Relaxed structures: Al2PSb

In Al2PSb, one Sb atom in 16 was replaced by As or Sn. All runs used one cell of 64 atoms, in which the atoms and the lattice relaxed.

Al2PSb (I-42d), relaxed in r2SCAN+rVV10:
{"group": "I-42d", "cell": {"a": 5.815, "c": 11.537}, "sites": [["Al", "8d", 0.2121, 0.75, 0.625], ["P", "4b", 0, 0, 0.5], ["Sb", "4a", 0, 0, 0]]}

As substituting for Sb in Al2PSb (I-42d), 1 in 16, relaxed in HSE06:
{"group": "I-4", "cell": {"a": 11.614, "c": 23.055}, "sites": [["Al", "8g", 0.1054, 0.1265, 0.5631], ["Al", "8g", 0.1059, 0.6248, 0.0626], ["Al", "8g", 0.1064, 0.6251, 0.5626], ["Al", "8g", 0.1072, 0.1249, 0.0629], ["Al", "8g", 0.1186, 0.3642, 0.6908], ["Al", "8g", 0.125, 0.8556, 0.6875], ["Al", "8g", 0.1252, 0.8561, 0.1875], ["Al", "8g", 0.1267, 0.3551, 0.1876], ["As", "2d", 0, 0.5, 0.75], ["P", "2a", 0, 0, 0], ["P", "2b", 0, 0, 0.5], ["P", "4f", 0, 0.5, 0.5001], ["P", "8g", 0.0001, 0.2529, 0.6263], ["P", "8g", 0.0004, 0.25, 0.1251], ["P", "8g", 0.2473, 0.2524, 0.7499], ["Sb", "2c", 0, 0.5, 0.25], ["Sb", "4e", 0, 0, 0.2501], ["Sb", "8g", 0.0001, 0.7505, 0.375], ["Sb", "8g", 0.0001, 0.2515, 0.8741], ["Sb", "8g", 0.2496, 0.2501, 0.5]]}

As substituting for Sb in Al2PSb (I-42d), 1 in 16, relaxed in PBEsol:
{"group": "I-4", "cell": {"a": 11.598, "c": 23.009}, "sites": [["Al", "8g", 0.1049, 0.1266, 0.5631], ["Al", "8g", 0.1055, 0.6247, 0.0626], ["Al", "8g", 0.1061, 0.6251, 0.5626], ["Al", "8g", 0.1069, 0.1249, 0.0629], ["Al", "8g", 0.1184, 0.3641, 0.6909], ["Al", "8g", 0.1251, 0.8553, 0.6875], ["Al", "8g", 0.1251, 0.8557, 0.1875], ["Al", "8g", 0.1268, 0.3547, 0.1876], ["As", "2d", 0, 0.5, 0.75], ["P", "2a", 0, 0, 0], ["P", "2b", 0, 0, 0.5], ["P", "4f", 0, 0.5, 0.5001], ["P", "8g", 0.0002, 0.253, 0.6264], ["P", "8g", 0.0004, 0.2501, 0.1251], ["P", "8g", 0.2472, 0.2525, 0.7499], ["Sb", "2c", 0, 0.5, 0.25], ["Sb", "4e", 0, 0, 0.2501], ["Sb", "8g", 0.0001, 0.7506, 0.375], ["Sb", "8g", 0.0001, 0.2515, 0.8741], ["Sb", "8g", 0.2496, 0.25, 0.5]]}

As substituting for Sb in Al2PSb (I-42d), 1 in 16, relaxed in r2SCAN:
{"group": "I-4", "cell": {"a": 11.626, "c": 23.082}, "sites": [["Al", "8g", 0.1053, 0.1265, 0.5631], ["Al", "8g", 0.1059, 0.6247, 0.0626], ["Al", "8g", 0.1063, 0.6251, 0.5626], ["Al", "8g", 0.1071, 0.1249, 0.0629], ["Al", "8g", 0.1185, 0.3643, 0.6908], ["Al", "8g", 0.125, 0.8555, 0.6875], ["Al", "8g", 0.1252, 0.856, 0.1875], ["Al", "8g", 0.1267, 0.355, 0.1876], ["As", "2d", 0, 0.5, 0.75], ["P", "2a", 0, 0, 0], ["P", "2b", 0, 0, 0.5], ["P", "4f", 0, 0.5, 0.5001], ["P", "8g", 0.0001, 0.2529, 0.6263], ["P", "8g", 0.0003, 0.25, 0.1251], ["P", "8g", 0.2472, 0.2525, 0.7499], ["Sb", "2c", 0, 0.5, 0.25], ["Sb", "4e", 0, 0, 0.25], ["Sb", "8g", 0.0001, 0.7505, 0.375], ["Sb", "8g", 0.0001, 0.2515, 0.8741], ["Sb", "8g", 0.2496, 0.2501, 0.5]]}

As substituting for Sb in Al2PSb (I-42d), 1 in 16, relaxed in r2SCAN+rVV10:
{"group": "I-4", "cell": {"a": 11.599, "c": 23.025}, "sites": [["Al", "8g", 0.1052, 0.1265, 0.5631], ["Al", "8g", 0.1058, 0.6247, 0.0626], ["Al", "8g", 0.1063, 0.6251, 0.5626], ["Al", "8g", 0.1071, 0.1249, 0.0629], ["Al", "8g", 0.1184, 0.3643, 0.6909], ["Al", "8g", 0.125, 0.8555, 0.6875], ["Al", "8g", 0.1252, 0.8559, 0.1875], ["Al", "8g", 0.1267, 0.3549, 0.1876], ["As", "2d", 0, 0.5, 0.75], ["P", "2a", 0, 0, 0], ["P", "2b", 0, 0, 0.5], ["P", "4f", 0, 0.5, 0.5001], ["P", "8g", 0.0001, 0.253, 0.6263], ["P", "8g", 0.0003, 0.2501, 0.1251], ["P", "8g", 0.2472, 0.2525, 0.7499], ["Sb", "2c", 0, 0.5, 0.25], ["Sb", "4e", 0, 0, 0.25], ["Sb", "8g", 0.0001, 0.2515, 0.8741], ["Sb", "8g", 0.0001, 0.7506, 0.375], ["Sb", "8g", 0.2496, 0.2501, 0.5]]}

Sn substituting for Sb in Al2PSb (I-42d), 1 in 16, spin-polarized, relaxed in HSE06:
{"group": "I-4", "cell": {"a": 11.674, "c": 23.018}, "sites": [["Al", "8g", 0.105, 0.625, 0.5632], ["Al", "8g", 0.1059, 0.6252, 0.0623], ["Al", "8g", 0.1067, 0.1249, 0.5623], ["Al", "8g", 0.1076, 0.1246, 0.0625], ["Al", "8g", 0.1237, 0.3569, 0.1873], ["Al", "8g", 0.1245, 0.8564, 0.187], ["Al", "8g", 0.1251, 0.8571, 0.6871], ["Al", "8g", 0.1269, 0.3513, 0.6901], ["P", "2a", 0, 0, 0], ["P", "2b", 0, 0, 0.5], ["P", "4f", 0, 0.5, 0.5002], ["P", "8g", 0.0004, 0.2494, 0.1246], ["P", "8g", 0.0011, 0.2493, 0.6254], ["P", "8g", 0.2466, 0.253, 0.251], ["Sb", "2c", 0, 0.5, 0.25], ["Sb", "4e", 0, 0, 0.2499], ["Sb", "8g", 0.0003, 0.7494, 0.3753], ["Sb", "8g", 0.0008, 0.7475, 0.8739], ["Sb", "8g", 0.2496, 0.7496, 0.5005], ["Sn", "2d", 0, 0.5, 0.75]]}

Sn substituting for Sb in Al2PSb (I-42d), 1 in 16, spin-polarized, relaxed in PBEsol:
{"group": "I-4", "cell": {"a": 11.659, "c": 22.962}, "sites": [["Al", "8g", 0.1047, 0.6249, 0.5631], ["Al", "8g", 0.1055, 0.6253, 0.0624], ["Al", "8g", 0.1064, 0.1248, 0.5622], ["Al", "8g", 0.1072, 0.1245, 0.0627], ["Al", "8g", 0.1237, 0.3565, 0.1874], ["Al", "8g", 0.1249, 0.8561, 0.1872], ["Al", "8g", 0.1251, 0.8565, 0.6871], ["Al", "8g", 0.1252, 0.352, 0.6901], ["P", "2a", 0, 0, 0], ["P", "2b", 0, 0, 0.5], ["P", "4f", 0, 0.5, 0.5001], ["P", "8g", 0.0004, 0.2493, 0.1247], ["P", "8g", 0.001, 0.2493, 0.6252], ["P", "8g", 0.2471, 0.2524, 0.2507], ["Sb", "2c", 0, 0.5, 0.25], ["Sb", "4e", 0, 0, 0.25], ["Sb", "8g", 0.0003, 0.7493, 0.3752], ["Sb", "8g", 0.0008, 0.7472, 0.8739], ["Sb", "8g", 0.2496, 0.2501, 0.9996], ["Sn", "2d", 0, 0.5, 0.75]]}

Sn substituting for Sb in Al2PSb (I-42d), 1 in 16, spin-polarized, relaxed in r2SCAN:
{"group": "I-4", "cell": {"a": 11.686, "c": 23.052}, "sites": [["Al", "8g", 0.1051, 0.625, 0.5631], ["Al", "8g", 0.1059, 0.6252, 0.0624], ["Al", "8g", 0.1066, 0.1248, 0.5623], ["Al", "8g", 0.1073, 0.1247, 0.0626], ["Al", "8g", 0.1239, 0.3568, 0.1874], ["Al", "8g", 0.1246, 0.8563, 0.1871], ["Al", "8g", 0.1251, 0.8569, 0.6872], ["Al", "8g", 0.1263, 0.352, 0.69], ["P", "2a", 0, 0, 0], ["P", "2b", 0, 0, 0.5], ["P", "4f", 0, 0.5, 0.5002], ["P", "8g", 0.0004, 0.2495, 0.1247], ["P", "8g", 0.001, 0.2493, 0.6253], ["P", "8g", 0.247, 0.2526, 0.2508], ["Sb", "2c", 0, 0.5, 0.25], ["Sb", "4e", 0, 0, 0.2499], ["Sb", "8g", 0.0003, 0.7494, 0.3752], ["Sb", "8g", 0.0007, 0.7477, 0.874], ["Sb", "8g", 0.2497, 0.2503, 0.9996], ["Sn", "2d", 0, 0.5, 0.75]]}

Sn substituting for Sb in Al2PSb (I-42d), 1 in 16, spin-polarized, relaxed in r2SCAN+rVV10:
{"group": "I-4", "cell": {"a": 11.659, "c": 22.986}, "sites": [["Al", "8g", 0.1049, 0.625, 0.5632], ["Al", "8g", 0.1057, 0.6253, 0.0624], ["Al", "8g", 0.1065, 0.1249, 0.5623], ["Al", "8g", 0.1075, 0.1246, 0.0625], ["Al", "8g", 0.1238, 0.3567, 0.1873], ["Al", "8g", 0.1246, 0.8563, 0.1871], ["Al", "8g", 0.1251, 0.857, 0.6871], ["Al", "8g", 0.1263, 0.3517, 0.6902], ["P", "2a", 0, 0, 0], ["P", "2b", 0, 0, 0.5], ["P", "4f", 0, 0.5, 0.5002], ["P", "8g", 0.0004, 0.2493, 0.1246], ["P", "8g", 0.001, 0.2493, 0.6254], ["P", "8g", 0.2469, 0.2528, 0.2509], ["Sb", "2c", 0, 0.5, 0.25], ["Sb", "4e", 0, 0, 0.2499], ["Sb", "8g", 0.0003, 0.7493, 0.3753], ["Sb", "8g", 0.0008, 0.7474, 0.8739], ["Sb", "8g", 0.2497, 0.2503, 0.9995], ["Sn", "2d", 0, 0.5, 0.75]]}
